Relaxed structures: MoTe2

One point defect at a time was put into MoTe2: Te vacancy; Te interstitial. The perfect cell has 24 atoms. Its lattice was held, and the atoms relaxed.

A neutral Te vacancy in MoTe2 (P63/mmc), 24-atom cell, relaxed in r2SCAN+rVV10 (VASP):
{"group": "P3m1", "cell": {"a": 7.092, "c": 14.208}, "sites": [["Mo", "1a", 0, 0, 0.2508], ["Mo", "1c", "2/3", "1/3", 0.7487], ["Mo", "3d", 0.0001, 0.5, 0.2515], ["Mo", "3d", 0.1593, 0.3186, 0.7491], ["Te", "1a", 0, 0, 0.8785], ["Te", "1c", "2/3", "1/3", 0.125], ["Te", "1c", "2/3", "1/3", 0.3779], ["Te", "3d", 0.0067, 0.5033, 0.873], ["Te", "3d", 0.1662, 0.3323, 0.3778], ["Te", "3d", 0.1669, 0.3339, 0.1248], ["Te", "3d", 0.5004, 0.0008, 0.6231]]}

A neutral Te interstitial in MoTe2 (P63/mmc), 24-atom cell, spin-polarized, relaxed in r2SCAN+rVV10 (VASP):
{"group": "P-3m1", "cell": {"a": 7.092, "c": 14.208}, "sites": [["Mo", "2d", "1/3", "2/3", 0.779], ["Mo", "6i", 0.1683, 0.3366, 0.2298], ["Te", "1b", 0, 0, 0.5], ["Te", "2d", "1/3", "2/3", 0.1042], ["Te", "2d", "1/3", "2/3", 0.3592], ["Te", "6i", 0.1643, 0.3286, 0.8966], ["Te", "6i", 0.1717, 0.3434, 0.6496]]}

A neutral Te interstitial in MoTe2 (P63/mmc), 24-atom cell, spin-polarized, relaxed in rev-vdW-DF2 (VASP) (doubtful):
{"group": "P-3m1", "cell": {"a": 7.068, "c": 14.065}, "sites": [["Mo", "2d", "1/3", "2/3", 0.7793], ["Mo", "6i", 0.1686, 0.3372, 0.2298], ["Te", "1b", 0, 0, 0.5], ["Te", "2d", "1/3", "2/3", 0.1016], ["Te", "2d", "1/3", "2/3", 0.3622], ["Te", "6i", 0.1643, 0.3285, 0.8989], ["Te", "6i", 0.1724, 0.3448, 0.6479]]}
